Crystal record: Ca2Zr2Se3Te3 (Amm2)

Ca2Zr2Se3Te3 was derived from Ba2Zr2Se3Te3 (Amm2; itself made from BaZrSe3 by substitution) by replacing Ba by Ca.

Method
PBEsol: plane-wave DFT (GPAW), gave the structure
PET-OMat-S: machine-learned potential, relaxed for itself

Computing times, on virtual CPUs of a shared server
Method | k-points | One run
PBEsol (GPAW) | 5×5×5 | 2.8 min on 6 CPUs
PET-OMat-S | n/a | under 1 s on 1 CPU
One run is the wall time to compute the 10-atom cell from scratch, at fixed geometry with those k-points, plus any analysis of its bands, orbitals and charges, which differs between methods.

An atom moved by 0.9 Å as the cell relaxed, so its bonds may not be those that it was built with. A machine-learned potential finds that this structure, once disturbed, distorts and gains at least 118 meV per atom. The density of states is a broadened average over interpolated bands, and can be 20% or more from the value at the Fermi level itself.

Properties
Method | Formation energy (eV/atom) | Volume per atom (Å³) | Density of states at E_F (states/eV per atom)
PBEsol | −1.142 | 30.01 | 0.19
PET-OMat-S | −1.156 | 32.59 | n/a

It has no band gap in PBEsol, and the states at the Fermi level are mainly Zr d and Te p.

Stability
At 0 K, PET-OMat-S finds it unstable, with imaginary vibration at the zone centre (down to 62i cm⁻¹).

Structure
{"space_group": "Amm2 (No. 38)", "abc_angstrom": [6.368, 6.976, 13.511], "angles": [90, 90, 90], "sites": [["Se", "2b", 0.5, 0, 0.1521], ["Se", "4d", 0, 0.2677, 0.0732], ["Zr", "4c", 0.2455, 0, 0.0012], ["Te", "4e", 0.5, 0.2258, 0.3902], ["Te", "2a", 0, 0, 0.8125], ["Ca", "2a", 0, 0, 0.3979], ["Ca", "2b", 0.5, 0, 0.7084]]}